Relaxed structures: SiGe

In SiGe, every Si atom was replaced by Ti, Sn or Ta. Each began in the structure of SiGe, and the atoms and the lattice relaxed within its symmetry.

SiGe (P63mc), relaxed in PBE (GPAW):
{"group": "P6_3mc", "cell": {"a": 3.952, "c": 6.527}, "sites": [["Ge", "2b", "1/3", "2/3", 0.0004], ["Si", "2b", "1/3", "2/3", 0.3746]]}

TiGe (P63/mmc), relaxed in PBE (GPAW):
{"group": "P6_3/mmc", "cell": {"a": 4.446, "c": 5.063}, "sites": [["Ge", "2d", "1/3", "2/3", 0.75], ["Ti", "2c", "1/3", "2/3", 0.25]]}

SnGe (P63mc), relaxed in PBE (GPAW):
{"group": "P6_3mc", "cell": {"a": 4.374, "c": 7.196}, "sites": [["Ge", "2b", "1/3", "2/3", 0.0002], ["Sn", "2b", "1/3", "2/3", 0.3748]]}

TaGe (P63/mmc), unstable to distortion according to a learned potential, relaxed in PBE (GPAW):
{"group": "P6_3/mmc", "cell": {"a": 4.484, "c": 5.119}, "sites": [["Ge", "2d", "1/3", "2/3", 0.75], ["Ta", "2c", "1/3", "2/3", 0.25]]}

TaGe (P63/mmc), unstable to distortion according to a learned potential, relaxed in PBEsol (VASP):
{"group": "P6_3/mmc", "cell": {"a": 4.439, "c": 5.065}, "sites": [["Ge", "2d", "1/3", "2/3", 0.75], ["Ta", "2c", "1/3", "2/3", 0.25]]}
